Relaxed structures from a DFT study of As on N's site in AlN (P63mc); neutral

They can include metastable forms, forms that only their symmetry keeps from distorting, and reference structures, such as a clean host or a free molecule. Many lattices were held, and may come from another functional.

A supercell with the defect (36 Al, 1 As and 35 N atoms), relaxed in r2SCAN:
72
Lattice="9.3154 0 0 4.6577 8.0673 0 0 0 9.952" pbc="T T T"
Al 4.658 4.482 0.019
Al 9.316 7.171 0.001
As 9.313 1.791 1.828
N 3.159 1.784 1.897
N 6.152 1.784 1.897
N 4.656 4.48 1.908
N 7.739 4.532 1.897
N 10.888 4.532 1.897
N 6.242 7.124 1.897
N 12.384 7.124 1.897
N 9.313 7.169 1.908
Al 4.658 0.894 2.489
Al 3.1 3.583 2.48
Al 6.215 3.583 2.48
Al 4.658 6.28 2.48
Al 7.765 6.276 2.489
Al 10.866 6.276 2.489
Al 1.786 0.762 2.614
Al 7.529 0.762 2.614
Al 9.315 3.855 2.614
N 4.66 0.894 4.386
N 3.108 3.588 4.382
N 6.212 3.588 4.382
N 4.66 6.276 4.382
N 7.77 6.279 4.386
N 10.866 6.279 4.386
N 1.606 0.869 4.48
N 7.714 0.869 4.48
N 9.318 3.647 4.48
Al 9.316 1.793 4.925
Al 3.137 1.81 5.002
Al 6.179 1.81 5.002
Al 4.658 4.482 4.975
Al 7.733 4.501 5.002
Al 10.898 4.501 5.002
Al 6.212 7.136 5.002
Al 12.419 7.136 5.002
Al 9.316 7.171 4.987
N 3.131 1.809 6.873
N 6.18 1.809 6.873
N 9.313 1.791 6.871
N 4.656 4.48 6.88
N 7.731 4.495 6.873
N 10.896 4.495 6.873
N 6.206 7.135 6.873
N 12.42 7.135 6.873
N 9.313 7.169 6.881
Al 1.591 0.874 7.374
Al 7.724 0.874 7.374
Al 9.315 3.63 7.374
Al 4.658 0.896 7.482
Al 3.113 3.59 7.484
Al 6.203 3.59 7.484
Al 4.658 6.266 7.484
Al 7.763 6.275 7.482
Al 10.867 6.275 7.482
N 1.606 0.869 9.243
N 7.714 0.869 9.243
N 9.318 3.647 9.243
N 4.66 0.895 9.368
N 3.105 3.586 9.381
N 6.216 3.586 9.381
N 4.66 6.28 9.381
N 7.768 6.278 9.368
N 10.868 6.278 9.368
Al 9.316 1.793 9.521
Al 3.097 1.782 9.945
Al 6.22 1.782 9.945
Al 7.778 4.48 9.945
Al 10.854 4.48 9.945
Al 6.216 7.185 9.945
Al 12.415 7.185 9.945

A supercell with the defect (96 Al, 1 As and 95 N atoms), relaxed in r2SCAN:
192
Lattice="12.4205 0 0 6.2102 10.7565 0 0 0 14.928" pbc="T T T"
Al 4.654 4.48 0.009
Al 7.767 4.479 0.009
Al 6.21 7.176 0.009
Al 12.42 7.171 0
Al 10.868 9.86 0
Al 13.973 9.86 0
N 3.191 1.782 1.905
N 6.21 1.8 1.896
N 9.229 1.782 1.905
As 12.42 1.793 1.853
N 4.656 4.481 1.908
N 7.764 4.48 1.908
N 10.834 4.561 1.904
N 14.006 4.561 1.905
N 6.21 7.173 1.908
N 9.309 7.167 1.896
N 12.42 7.179 1.908
N 15.531 7.167 1.896
N 7.814 9.791 1.904
N 17.026 9.791 1.905
N 10.875 9.855 1.908
N 13.965 9.855 1.908
Al 4.707 0.892 2.499
Al 7.714 0.892 2.499
Al 3.098 3.581 2.496
Al 6.21 3.588 2.489
Al 9.323 3.581 2.496
Al 4.66 6.273 2.489
Al 7.761 6.273 2.489
Al 10.847 6.319 2.499
Al 13.994 6.319 2.499
Al 9.344 8.923 2.499
Al 15.498 8.923 2.499
Al 6.21 8.972 2.496
Al 12.421 8.964 2.498
Al 1.808 0.749 2.614
Al 10.612 0.749 2.614
Al 12.421 3.881 2.614
N 4.669 0.894 4.401
N 7.753 0.894 4.401
N 3.102 3.584 4.403
N 6.211 3.584 4.391
N 9.319 3.584 4.403
N 4.657 6.276 4.391
N 7.765 6.276 4.391
N 10.866 6.286 4.401
N 13.977 6.286 4.401
N 6.211 8.968 4.403
N 9.324 8.956 4.401
N 12.421 8.964 4.396
N 15.519 8.956 4.401
N 1.611 0.863 4.478
N 10.811 0.864 4.478
N 12.421 3.653 4.478
Al 12.421 1.793 4.926
Al 3.133 1.8 5.025
Al 6.21 1.797 4.992
Al 9.287 1.8 5.025
Al 4.661 4.484 4.978
Al 7.76 4.484 4.978
Al 10.847 4.502 5.025
Al 13.994 4.502 5.025
Al 6.21 7.167 4.978
Al 9.312 7.169 4.992
Al 12.421 7.175 4.99
Al 15.529 7.169 4.992
Al 7.77 9.832 5.024
Al 17.071 9.832 5.024
Al 10.871 9.858 4.99
Al 13.97 9.858 4.99
N 3.117 1.798 6.909
N 6.21 1.795 6.886
N 9.303 1.798 6.909
N 12.42 1.792 6.857
N 4.662 4.484 6.877
N 7.758 4.484 6.877
N 10.856 4.489 6.909
N 13.984 4.489 6.909
N 6.21 7.165 6.877
N 9.313 7.169 6.886
N 12.42 7.172 6.885
N 15.528 7.169 6.886
N 7.763 9.846 6.909
N 17.077 9.846 6.909
N 10.869 9.859 6.885
N 13.971 9.859 6.885
Al 1.549 0.898 7.459
Al 4.666 0.893 7.479
Al 7.755 0.893 7.479
Al 10.871 0.898 7.459
Al 3.118 3.593 7.48
Al 6.21 3.588 7.473
Al 9.303 3.593 7.48
Al 12.421 3.582 7.459
Al 4.66 6.273 7.473
Al 7.761 6.273 7.473
Al 10.867 6.283 7.479
Al 13.974 6.283 7.479
Al 6.21 8.949 7.48
Al 9.322 8.959 7.479
Al 12.421 8.964 7.475
Al 15.519 8.959 7.479
N 1.553 0.897 9.366
N 4.666 0.892 9.368
N 7.756 0.892 9.368
N 10.869 0.897 9.366
N 3.116 3.592 9.365
N 6.211 3.587 9.37
N 9.306 3.592 9.365
N 12.421 3.585 9.366
N 4.659 6.275 9.37
N 7.762 6.274 9.37
N 10.869 6.284 9.368
N 13.973 6.284 9.368
N 6.211 8.953 9.365
N 9.324 8.96 9.368
N 12.421 8.964 9.37
N 15.518 8.96 9.368
Al 3.116 1.798 9.935
Al 9.305 1.798 9.935
Al 12.421 1.793 9.95
Al 10.858 4.489 9.935
Al 13.983 4.489 9.935
Al 7.764 9.849 9.935
Al 17.077 9.849 9.935
Al 6.21 1.794 9.961
Al 4.661 4.484 9.965
Al 7.759 4.484 9.965
Al 6.21 7.167 9.965
Al 9.314 7.17 9.961
Al 12.421 7.174 9.96
Al 15.527 7.17 9.961
Al 10.871 9.859 9.96
Al 13.97 9.859 9.96
N 3.125 1.802 11.822
N 9.294 1.802 11.822
N 10.849 4.495 11.822
N 13.991 4.495 11.822
N 7.765 9.837 11.822
N 17.076 9.837 11.822
N 6.21 1.796 11.856
N 12.42 1.792 11.869
N 4.66 4.483 11.861
N 7.76 4.483 11.861
N 6.21 7.168 11.861
N 9.312 7.169 11.856
N 12.42 7.172 11.855
N 15.528 7.169 11.856
N 10.868 9.859 11.855
N 13.972 9.859 11.855
Al 1.596 0.871 12.364
Al 4.662 0.897 12.44
Al 7.759 0.897 12.44
Al 10.824 0.871 12.364
Al 3.105 3.585 12.439
Al 9.316 3.585 12.439
Al 12.421 3.636 12.364
Al 10.866 6.278 12.44
Al 13.976 6.278 12.44
Al 6.21 8.964 12.438
Al 9.317 8.96 12.44
Al 12.421 8.964 12.447
Al 15.524 8.96 12.44
Al 6.21 3.586 12.451
Al 4.659 6.274 12.451
Al 7.762 6.274 12.451
N 1.607 0.865 14.231
N 10.815 0.866 14.231
N 12.421 3.649 14.231
N 4.663 0.895 14.336
N 7.758 0.895 14.336
N 3.098 3.581 14.345
N 6.211 3.587 14.348
N 9.324 3.581 14.345
N 4.659 6.274 14.348
N 7.762 6.274 14.348
N 10.868 6.281 14.336
N 13.974 6.281 14.336
N 6.211 8.973 14.345
N 9.32 8.961 14.336
N 12.421 8.964 14.344
N 15.522 8.961 14.336
Al 12.421 1.793 14.517
Al 3.103 1.782 14.926
Al 6.21 1.792 14.926
Al 9.317 1.782 14.926
Al 10.878 4.486 14.926
Al 13.963 4.486 14.926
Al 9.316 7.171 14.926
Al 15.525 7.171 14.926
Al 7.771 9.867 14.926
Al 17.07 9.867 14.926

A supercell with the defect (36 Al, 1 As and 35 N atoms), relaxed in HSE06 with r2SCAN's correction to the forces for the k-mesh:
72
Lattice="9.3133 0 0 4.6567 8.0656 0 0 0 9.9491" pbc="T T T"
Al 4.657 4.481 0.02
Al 9.314 7.17 0.001
As 9.311 1.79 1.826
N 3.158 1.783 1.897
N 6.151 1.783 1.897
N 4.654 4.479 1.909
N 7.737 4.531 1.897
N 10.885 4.531 1.897
N 6.241 7.123 1.897
N 12.381 7.123 1.897
N 9.311 7.167 1.908
Al 4.657 0.894 2.487
Al 3.099 3.582 2.48
Al 6.214 3.582 2.48
Al 4.657 6.279 2.48
Al 7.763 6.274 2.487
Al 10.864 6.274 2.487
Al 1.787 0.761 2.615
Al 7.526 0.76 2.615
Al 9.313 3.856 2.615
N 4.659 0.893 4.384
N 3.108 3.588 4.381
N 6.211 3.587 4.381
N 4.659 6.275 4.381
N 7.768 6.278 4.384
N 10.864 6.278 4.384
N 1.606 0.869 4.48
N 7.713 0.869 4.48
N 9.316 3.646 4.48
Al 9.314 1.793 4.921
Al 3.137 1.81 5.001
Al 6.177 1.81 5.001
Al 4.657 4.481 4.973
Al 7.731 4.501 5.001
Al 10.897 4.501 5.001
Al 6.211 7.134 5.001
Al 12.417 7.134 5.002
Al 9.314 7.17 4.985
N 3.131 1.809 6.871
N 6.178 1.809 6.871
N 9.311 1.79 6.868
N 4.654 4.479 6.878
N 7.728 4.494 6.871
N 10.894 4.494 6.871
N 6.205 7.133 6.871
N 12.417 7.133 6.871
N 9.311 7.167 6.879
Al 1.591 0.874 7.369
Al 7.722 0.874 7.369
Al 9.313 3.629 7.369
Al 4.657 0.895 7.481
Al 3.112 3.589 7.482
Al 6.201 3.589 7.482
Al 4.657 6.264 7.482
Al 7.762 6.274 7.481
Al 10.865 6.274 7.481
N 1.606 0.869 9.238
N 7.713 0.869 9.238
N 9.316 3.646 9.238
N 4.659 0.895 9.366
N 3.105 3.585 9.379
N 6.214 3.585 9.379
N 4.659 6.279 9.379
N 7.766 6.277 9.366
N 10.866 6.277 9.366
Al 9.314 1.793 9.514
Al 3.095 1.781 9.942
Al 6.219 1.781 9.942
Al 7.777 4.478 9.942
Al 10.851 4.478 9.942
Al 6.214 7.184 9.942
Al 12.413 7.184 9.942

A supercell with the defect (36 Al, 1 As and 35 N atoms), relaxed in PBEsol with r2SCAN's correction to the forces for the k-mesh:
72
Lattice="9.3391 0 0 4.6695 8.0879 0 0 0 9.9644" pbc="T T T"
Al 4.67 4.494 0.021
Al 9.34 7.189 0
As 9.336 1.795 1.823
N 3.166 1.789 1.9
N 6.168 1.789 1.9
N 4.667 4.491 1.914
N 7.758 4.542 1.9
N 10.915 4.542 1.9
N 6.256 7.142 1.9
N 12.417 7.142 1.9
N 9.336 7.187 1.911
Al 4.669 0.896 2.49
Al 3.107 3.591 2.482
Al 6.232 3.591 2.482
Al 4.669 6.297 2.482
Al 7.784 6.291 2.49
Al 10.893 6.291 2.49
Al 1.793 0.762 2.622
Al 7.546 0.762 2.622
Al 9.339 3.868 2.622
N 4.673 0.895 4.391
N 3.117 3.598 4.387
N 6.228 3.598 4.387
N 4.673 6.292 4.387
N 7.791 6.296 4.391
N 10.894 6.296 4.39
N 1.611 0.871 4.493
N 7.734 0.871 4.493
N 9.342 3.657 4.493
Al 9.34 1.798 4.924
Al 3.148 1.816 5.009
Al 6.193 1.816 5.009
Al 4.67 4.494 4.98
Al 7.75 4.514 5.009
Al 10.929 4.514 5.009
Al 6.228 7.151 5.009
Al 9.34 7.19 4.993
Al 12.452 7.151 5.009
N 3.141 1.815 6.883
N 6.193 1.815 6.883
N 9.336 1.795 6.879
N 4.667 4.491 6.89
N 7.747 4.507 6.883
N 10.926 4.507 6.883
N 6.221 7.15 6.883
N 9.337 7.187 6.891
N 12.452 7.15 6.883
Al 1.597 0.875 7.375
Al 7.742 0.875 7.375
Al 9.339 3.641 7.375
Al 4.669 0.897 7.494
Al 3.121 3.599 7.495
Al 6.217 3.599 7.495
Al 4.669 6.281 7.495
Al 7.783 6.291 7.494
Al 10.895 6.291 7.494
N 1.612 0.871 9.249
N 7.733 0.871 9.25
N 9.342 3.658 9.249
N 4.673 0.898 9.383
N 3.113 3.595 9.396
N 6.232 3.596 9.396
N 4.672 6.296 9.396
N 7.788 6.294 9.384
N 10.896 6.294 9.384
Al 9.34 1.798 9.515
Al 3.102 1.786 9.957
Al 6.238 1.786 9.957
Al 7.799 4.489 9.957
Al 10.88 4.49 9.957
Al 6.231 7.206 9.957
Al 12.448 7.206 9.957
